Relaxed structures: Au

Films of Au with (111) faces were cut to different thicknesses. Each has the bulk's composition, and bare surfaces. The in-plane lattice was held at the bulk's, and all atoms relaxed.

The (111) surface of Au (Fm-3m), 9.6 Å film, relaxed in PBE (GPAW):
4
Lattice="2.9523 0 0 -1.4761 2.5568 0 0 0 20.1993" pbc="T T F"
Au 0 1.705 6.488
Au 1.476 0.852 8.905
Au 0 0 11.294
Au 0 1.705 13.711

The (111) surface of Au (Fm-3m), 14.4 Å film, relaxed in PBE (GPAW):
6
Lattice="2.9523 0 0 -1.4761 2.5568 0 0 0 24.9989" pbc="T T F"
Au 0 1.705 6.447
Au 1.476 0.852 8.883
Au 0 0 11.289
Au 0 1.705 13.71
Au 1.476 0.852 16.116
Au 0 0 18.552
